Relaxed structures: Nb2VCN2

Films of Nb2VCN2 with (110) faces were cut to different thicknesses. Each has the bulk's composition, and bare surfaces. Indices refer to the conventional cell of the ordered crystal (I4/mmm). The in-plane lattice was held at the bulk's, and all atoms relaxed.

Nb2VCN2 (I4/mmm), relaxed in PBEsol (VASP):
{"group": "I4/mmm", "cell": {"a": 3.044, "c": 13.096}, "sites": [["C", "2a", 0, 0, 0], ["N", "4e", 0, 0, 0.3355], ["Nb", "4e", 0, 0, 0.1562], ["V", "2b", 0, 0, 0.5]]}

The (110) surface of Nb2VCN2 (I4/mmm), 4.3 Å film, relaxed in r2SCAN (VASP):
12
Lattice="7.0068 0.0197 0 -1.3489 4.1135 0 0 0 15.1504" pbc="T T F"
C -0.674 2.057 6.308
N 2.08 0.682 6.446
N 3.578 3.451 6.446
Nb 4.379 1.436 6.606
Nb 1.278 2.697 6.606
V 0 0 6.675
Nb 1.953 0.64 8.545
V -0.674 2.057 8.476
Nb 3.705 3.493 8.545
N 4.253 1.395 8.705
N 1.405 2.739 8.705
C 0 0 8.842

The (110) surface of Nb2VCN2 (I4/mmm), 4.3 Å film, relaxed in PBEsol (VASP):
12
Lattice="6.8955 -0.0045 0 -1.3416 4.0913 0 0 0 15.1504" pbc="T T F"
N 2.036 0.668 6.434
C -0.671 2.046 6.357
N 3.518 3.419 6.434
Nb 4.261 1.397 6.611
Nb 1.293 2.69 6.611
V 0 0 6.666
Nb 1.964 0.644 8.54
V -0.671 2.046 8.485
Nb 3.59 3.443 8.54
N 4.189 1.374 8.716
N 1.365 2.713 8.716
C 0 0 8.794

The (110) surface of Nb2VCN2 (I4/mmm), 6.5 Å film, relaxed in r2SCAN (VASP):
18
Lattice="7.0068 0.0197 0 -1.3489 4.1135 0 0 0 17.3008" pbc="T T F"
N 2.08 0.682 6.416
C -0.674 2.057 6.429
N 3.578 3.451 6.416
Nb 4.379 1.436 6.621
Nb 1.279 2.697 6.621
V 0 0 6.712
C 0 0 8.65
Nb 2.055 0.674 8.65
N 4.32 1.417 8.65
V -0.674 2.057 8.65
N 1.338 2.717 8.65
Nb 3.603 3.459 8.65
V 0 0 10.589
Nb 4.379 1.436 10.68
Nb 1.279 2.697 10.68
N 2.08 0.682 10.885
C -0.674 2.057 10.872
N 3.578 3.451 10.885

The (110) surface of Nb2VCN2 (I4/mmm), 6.5 Å film, relaxed in PBEsol (VASP):
18
Lattice="6.8955 -0.0045 0 -1.3416 4.0913 0 0 0 17.3008" pbc="T T F"
N 2.032 0.666 6.41
N 3.522 3.421 6.41
C -0.671 2.046 6.453
Nb 4.265 1.399 6.635
Nb 1.289 2.688 6.635
V 0 0 6.715
C 0 0 8.65
Nb 2.057 0.675 8.65
N 4.265 1.398 8.65
V -0.671 2.046 8.65
N 1.289 2.688 8.65
Nb 3.497 3.412 8.65
V 0 0 10.586
Nb 4.265 1.399 10.666
Nb 1.289 2.688 10.666
C -0.671 2.046 10.848
N 2.032 0.666 10.891
N 3.522 3.421 10.891

The (110) surface of Nb2VCN2 (I4/mmm), 8.6 Å film, relaxed in r2SCAN (VASP):
24
Lattice="7.0068 0.0197 0 -1.3489 4.1135 0 0 0 19.4513" pbc="T T F"
C -0.674 2.057 6.295
N 2.094 0.687 6.394
N 3.564 3.447 6.394
V 0 0 6.642
Nb 4.39 1.44 6.562
Nb 1.268 2.694 6.562
Nb 1.941 0.637 8.559
N 4.235 1.389 8.641
V -0.674 2.057 8.572
N 1.423 2.745 8.641
Nb 3.717 3.497 8.559
C 0 0 8.697
N 2.098 0.688 10.81
C -0.674 2.057 10.754
N 3.56 3.445 10.81
V 0 0 10.879
Nb 4.391 1.44 10.892
Nb 1.267 2.693 10.892
V -0.674 2.057 12.809
Nb 1.942 0.637 12.889
Nb 3.716 3.496 12.889
N 4.239 1.39 13.058
N 1.419 2.743 13.058
C 0 0 13.156

The (110) surface of Nb2VCN2 (I4/mmm), 8.6 Å film, relaxed in PBEsol (VASP):
24
Lattice="6.8955 -0.0045 0 -1.3416 4.0913 0 0 0 19.4513" pbc="T T F"
N 2.016 0.661 6.367
C -0.671 2.046 6.442
N 3.538 3.426 6.367
Nb 4.257 1.396 6.599
Nb 1.297 2.691 6.599
V 0 0 6.679
Nb 2.027 0.665 8.561
Nb 3.527 3.422 8.561
C 0 0 8.652
N 4.212 1.381 8.67
V -0.671 2.046 8.682
N 1.342 2.706 8.67
V 0 0 10.769
N 2.012 0.66 10.782
C -0.671 2.046 10.8
N 3.541 3.427 10.782
Nb 4.198 1.376 10.89
Nb 1.356 2.71 10.89
V -0.671 2.046 12.772
Nb 1.968 0.645 12.853
Nb 3.586 3.442 12.853
C 0 0 13.01
N 4.209 1.38 13.084
N 1.345 2.707 13.084
